Relaxed structures: Mo3Co3Al2

Films of Mo3Co3Al2 with (10-10) faces were cut to different thicknesses. Each has the bulk's composition, and bare surfaces. Indices refer to the conventional cell of the ordered crystal (R32). The in-plane lattice was held at the bulk's, and all atoms relaxed.

The (10-10) surface of Mo3Co3Al2 (R32), 4.0 Å film, relaxed in r2SCAN:
16
Lattice="6.9565 0 0 0 7.5778 0 0 0 16.1769" pbc="T T F"
Mo 5.992 3.581 6.806
Al 3.348 4.242 6.833
Al 3.515 0.917 6.855
Mo 5.44 6.202 7.11
Co 1.079 7.542 7.17
Co 1.505 2.667 7.297
Co 0.747 5.034 7.637
Mo 6.199 1.268 7.805
Mo 2.721 6.31 8.372
Co 4.225 2.543 8.539
Co 4.983 4.911 8.88
Co 4.557 0.036 9.007
Mo 1.962 1.375 9.067
Al 6.827 3.336 9.344
Al 0.036 6.661 9.322
Mo 2.514 3.997 9.371

The (10-10) surface of Mo3Co3Al2 (R32), 4.0 Å film, relaxed in PBEsol:
16
Lattice="6.9354 0 0 0 7.544 0 0 0 16.1769" pbc="T T F"
Al 3.502 0.867 6.842
Mo 5.922 3.652 6.846
Al 3.283 4.32 6.833
Mo 5.47 6.238 7.13
Co 1.123 7.486 7.186
Co 1.46 2.672 7.295
Mo 6.203 1.26 7.637
Co 0.779 5.022 7.667
Co 4.247 2.522 8.51
Mo 2.735 6.284 8.54
Co 4.927 4.872 8.882
Co 4.59 0.058 8.991
Mo 2.003 1.306 9.047
Al 6.751 3.224 9.344
Mo 2.454 3.892 9.331
Al 0.034 6.677 9.335

The (10-10) surface of Mo3Co3Al2 (R32), 6.0 Å film, relaxed in r2SCAN:
24
Lattice="6.9565 0 0 0 7.5778 0 0 0 18.1789" pbc="T T F"
Mo 5.825 3.714 6.836
Al 3.564 1.085 6.968
Al 3.236 4.191 6.991
Mo 5.374 6.214 7.044
Co 1.113 7.474 6.999
Co 1.38 2.562 7.233
Co 0.889 4.975 7.501
Mo 6.237 1.219 7.632
Mo 2.687 6.358 8.482
Co 4.575 2.552 8.928
Mo 1.836 1.263 9.089
Al 0.026 3.459 9.122
Co 4.871 5.052 9.089
Al 0.026 6.645 9.057
Co 4.575 7.552 9.251
Mo 2.687 3.746 9.697
Mo 6.237 1.307 10.547
Co 0.889 5.129 10.678
Co 1.38 7.542 10.946
Mo 5.374 3.89 11.135
Al 3.564 1.441 11.211
Co 1.113 2.629 11.18
Al 3.236 5.912 11.188
Mo 5.825 6.39 11.343

The (10-10) surface of Mo3Co3Al2 (R32), 6.0 Å film, relaxed in PBEsol:
24
Lattice="6.9354 0 0 0 7.544 0 0 0 18.1789" pbc="T T F"
Mo 5.793 3.707 6.879
Al 3.555 1.061 6.966
Al 3.21 4.191 6.951
Co 1.128 7.452 7.01
Mo 5.352 6.217 7.059
Co 1.366 2.552 7.231
Co 0.894 4.967 7.476
Mo 6.218 1.213 7.642
Mo 2.682 6.312 8.499
Co 4.56 2.541 8.923
Mo 1.847 1.257 9.089
Al 0.043 3.459 9.126
Co 4.842 5.029 9.089
Al 0.043 6.6 9.053
Co 4.56 7.517 9.256
Mo 2.682 3.746 9.68
Mo 6.218 1.301 10.537
Co 0.894 5.092 10.703
Co 1.366 7.506 10.948
Mo 5.352 3.842 11.12
Al 3.555 1.454 11.213
Co 1.128 2.607 11.169
Al 3.21 5.868 11.228
Mo 5.793 6.352 11.3

The (10-10) surface of Mo3Co3Al2 (R32), 8.0 Å film, relaxed in r2SCAN:
32
Lattice="6.9565 0 0 0 7.5778 0 0 0 20.181" pbc="T T F"
Mo 5.849 3.696 6.838
Al 3.24 4.136 6.888
Al 3.541 1.078 6.975
Mo 5.444 6.223 6.994
Co 1.026 7.409 6.99
Co 1.362 2.548 7.265
Co 0.877 4.939 7.502
Mo 6.246 1.159 7.697
Mo 2.676 6.32 8.33
Co 4.568 2.551 8.837
Co 4.849 4.99 8.921
Mo 1.75 1.189 9.093
Al 0.046 3.436 9.206
Al 0.004 6.494 9.224
Co 4.537 7.575 9.178
Mo 2.68 3.834 9.598
Mo 6.159 1.218 10.583
Al 3.524 1.616 10.975
Co 1.059 5.054 11.003
Al 3.483 6.135 10.957
Mo 5.228 3.863 11.088
Co 1.371 0.061 11.26
Co 1.089 2.501 11.344
Mo 6.154 6.31 11.851
Mo 2.768 3.893 12.484
Co 4.355 0.113 12.679
Co 4.84 2.504 12.916
Al 0.063 3.974 13.206
Co 4.504 5.221 13.191
Mo 1.966 6.406 13.187
Al 6.719 0.916 13.293
Mo 2.371 1.356 13.343

The (10-10) surface of Mo3Co3Al2 (R32), 8.0 Å film, relaxed in PBEsol:
32
Lattice="6.9354 0 0 0 7.544 0 0 0 20.181" pbc="T T F"
Mo 5.824 3.703 6.873
Al 3.22 4.146 6.887
Al 3.525 1.06 6.983
Mo 5.437 6.214 7.008
Co 1.04 7.392 6.999
Co 1.35 2.55 7.264
Co 0.876 4.938 7.496
Mo 6.227 1.164 7.702
Mo 2.659 6.296 8.365
Co 4.558 2.529 8.846
Co 4.825 4.964 8.927
Mo 1.739 1.195 9.097
Al 0.053 3.436 9.212
Al 0.008 6.474 9.223
Co 4.534 7.53 9.175
Mo 2.673 3.813 9.602
Mo 6.141 1.216 10.579
Al 3.52 1.593 10.969
Co 1.066 5.043 11.006
Al 3.475 6.099 10.958
Mo 5.206 3.834 11.084
Co 1.358 0.066 11.254
Co 1.091 2.5 11.335
Mo 6.126 6.278 11.816
Mo 2.76 3.865 12.479
Co 4.344 0.092 12.685
Co 4.818 2.479 12.917
Al 0.058 3.969 13.198
Co 4.508 5.182 13.182
Mo 1.969 6.359 13.172
Al 6.688 0.883 13.294
Mo 2.356 1.326 13.308

The (10-10) surface of Mo3Co3Al2 (R32), 10.0 Å film, relaxed in r2SCAN:
40
Lattice="6.9565 0 0 0 7.5778 0 0 0 22.1831" pbc="T T F"
Mo 5.784 3.7 6.868
Al 3.182 4.275 6.943
Al 3.54 0.997 6.953
Mo 5.482 6.222 6.979
Co 1.077 7.408 7.013
Co 1.345 2.599 7.234
Co 0.817 4.985 7.481
Mo 6.254 1.165 7.636
Mo 2.558 6.348 8.595
Co 4.543 2.507 8.805
Co 4.832 5.012 8.953
Mo 1.768 1.292 9.057
Co 4.515 7.546 9.136
Al 0.042 3.498 9.205
Al 6.904 6.547 9.183
Mo 2.744 3.787 9.678
Mo 6.167 1.23 10.45
Co 1.15 5.099 10.855
Co 1.46 0 11.092
Al 3.571 1.468 11.089
Mo 5.123 3.789 11.092
Al 3.571 6.11 11.094
Co 1.15 2.479 11.328
Mo 6.167 6.347 11.733
Mo 2.744 3.791 12.505
Co 4.515 0.032 13.047
Al 6.904 1.031 13
Al 0.042 4.08 12.978
Mo 1.768 6.285 13.126
Co 4.832 2.566 13.23
Co 4.543 5.071 13.378
Mo 2.558 1.23 13.588
Mo 6.254 6.413 14.547
Co 0.817 2.592 14.702
Co 1.345 4.978 14.949
Co 1.077 0.169 15.17
Mo 5.482 1.356 15.204
Al 3.182 3.303 15.24
Al 3.54 6.58 15.23
Mo 5.784 3.877 15.315

The (10-10) surface of Mo3Co3Al2 (R32), 10.0 Å film, relaxed in PBEsol:
40
Lattice="6.9354 0 0 0 7.544 0 0 0 22.1831" pbc="T T F"
Mo 5.734 3.681 6.911
Al 3.141 4.277 6.926
Al 3.531 0.973 6.959
Mo 5.482 6.199 6.978
Co 1.093 7.374 7.035
Co 1.308 2.589 7.228
Co 0.798 4.978 7.447
Mo 6.237 1.148 7.654
Mo 2.53 6.291 8.643
Co 4.534 2.468 8.83
Co 4.808 4.956 8.937
Mo 1.779 1.286 9.058
Co 4.502 7.486 9.127
Al 0.065 3.493 9.209
Al 6.869 6.494 9.195
Mo 2.745 3.767 9.686
Mo 6.162 1.22 10.439
Co 1.161 5.082 10.872
Co 1.46 0 11.092
Al 3.581 1.461 11.081
Mo 5.128 3.772 11.092
Al 3.581 6.083 11.102
Co 1.161 2.462 11.311
Mo 6.162 6.324 11.744
Mo 2.745 3.777 12.497
Al 6.869 1.05 12.988
Al 0.065 4.051 12.974
Co 4.502 0.058 13.056
Mo 1.779 6.258 13.125
Co 4.808 2.588 13.246
Co 4.534 5.075 13.353
Mo 2.53 1.253 13.54
Mo 6.237 6.396 14.529
Co 0.798 2.566 14.736
Co 1.308 4.955 14.955
Co 1.093 0.17 15.148
Mo 5.482 1.345 15.205
Al 3.531 6.571 15.224
Al 3.141 3.267 15.257
Mo 5.734 3.863 15.273
